Computed properties of Y4Ga3Si (Cm)

Y4Ga3Si was modelled from YGe (Cmcm) by replacing Ge by Ga, then replacing 25% of the Ga by Si in an ordered pattern.

Method
r2SCAN: meta-GGA DFT, gave the structure
HSE06: hybrid DFT, relaxed for itself
PBEsol: plane-wave DFT, relaxed for itself

Computing times, on virtual CPUs of a shared AMD EPYC server
Method | k-points | One run
r2SCAN | 7×6×6 | 1.7 min on 1 CPU
PBEsol | 7×6×6 | 74 s on 1 CPU
HSE06 | 6×5×5 | 1.9 min on 4 CPUs
One run is the wall time to compute the 8-atom cell from scratch, at fixed geometry with those k-points, plus any analysis of its bands, orbitals and charges, which differs between methods.

HSE06 tends to make a metal's bands too wide and its moments too large, so a GGA is often nearer to measurement. The density of states is a broadened average over interpolated bands, and can be 20% or more from the value at the Fermi level itself.

Structure
The crystal is monoclinic, Cm (No. 8), with a = 8.654 Å, b = 8.023 Å, c = 5.797 Å, β = 111.9°. Its sites are Si 2a (0.661, 0, 0.145); Ga 2a (0.163, 0, 0.153), 4b (0.088, 0.251, 0.851); Y 2a (0.804, 0, 0.719), 2a (0.306, 0, 0.723), 4b (0.445, 0.251, 0.279).

Stability
At 0 K, r2SCAN finds no imaginary vibration at the zone centre. Its r2SCAN energy of mixing from YGa and YSi in the Cmcm structure is −13 meV/atom.

Properties
Property | Method and value
Formation energy (eV/atom) | r2SCAN gives −0.827, HSE06 gives −0.823, PBEsol gives −0.768
Volume per atom (Å³) | r2SCAN gives 23.34, HSE06 gives 23.43, PBEsol gives 22.62
Bulk modulus (GPa) | HSE06 gives 76, PBEsol gives 79
Density of states within 0.4 eV of E_F (states/eV per atom) | r2SCAN gives 0.63, HSE06 gives 0.54, PBEsol gives 0.73
Shear modulus (GPa) | HSE06 gives 57, PBEsol gives 54
Debye temperature from elasticity (K) | HSE06 gives 378, PBEsol gives 365

It has no band gap in r2SCAN, and the states at the Fermi level are mainly Y d. It has none in HSE06 either.